Relaxed structures: Mo2S3Se

A uniaxial stress strained Mo2S3Se along [010]. Positive strain is tensile. Indices refer to the conventional cell of the ordered crystal (P21/m). On the hexagonal axes of the simpler crystal in which S and Se aren't told apart, [010] is of the type <11-20>. The atoms and the rest of the lattice relaxed, so that the only stress is the imposed one.

Mo2S3Se (P21/m), +0.5% uniaxial strain along [010], relaxed in PBE+D3(BJ) (GPAW):
{"group": "P2_1/m", "cell": {"a": 5.496, "b": 3.195, "c": 12.275, "beta": 90.44}, "sites": [["Mo", "2e", 0.082, 0.25, 0.7558], ["Mo", "2e", 0.4236, 0.25, 0.244], ["S", "2e", 0.0851, 0.25, 0.1191], ["S", "2e", 0.4114, 0.25, 0.6292], ["S", "2e", 0.4153, 0.25, 0.8832], ["Se", "2e", 0.0905, 0.25, 0.3838]]}

Mo2S3Se (P21/m), +1% uniaxial strain along [010], relaxed in PBE+D3(BJ) (GPAW):
{"group": "P2_1/m", "cell": {"a": 5.49, "b": 3.211, "c": 12.266, "beta": 90.44}, "sites": [["Mo", "2e", 0.0821, 0.25, 0.7558], ["Mo", "2e", 0.4235, 0.25, 0.244], ["S", "2e", 0.0846, 0.25, 0.1192], ["S", "2e", 0.4118, 0.25, 0.6293], ["S", "2e", 0.4158, 0.25, 0.8831], ["Se", "2e", 0.09, 0.25, 0.3838]]}

Mo2S3Se (P21/m), +1.5% uniaxial strain along [010], relaxed in PBE+D3(BJ) (GPAW):
{"group": "P2_1/m", "cell": {"a": 5.483, "b": 3.227, "c": 12.257, "beta": 90.44}, "sites": [["Mo", "2e", 0.0822, 0.25, 0.7558], ["Mo", "2e", 0.4234, 0.25, 0.244], ["S", "2e", 0.0841, 0.25, 0.1193], ["S", "2e", 0.4123, 0.25, 0.6293], ["S", "2e", 0.4163, 0.25, 0.883], ["Se", "2e", 0.0895, 0.25, 0.3837]]}

Mo2S3Se (P21/m), +1.5% uniaxial strain along [010], other dimensions held, relaxed in PBE+D3(BJ) (GPAW):
{"group": "P2_1/m", "cell": {"a": 5.502, "b": 3.227, "c": 12.283, "beta": 90.44}, "sites": [["Mo", "2e", 0.0821, 0.25, 0.7558], ["Mo", "2e", 0.4235, 0.25, 0.244], ["S", "2e", 0.0844, 0.25, 0.1197], ["S", "2e", 0.412, 0.25, 0.6297], ["S", "2e", 0.416, 0.25, 0.8827], ["Se", "2e", 0.0897, 0.25, 0.3833]]}
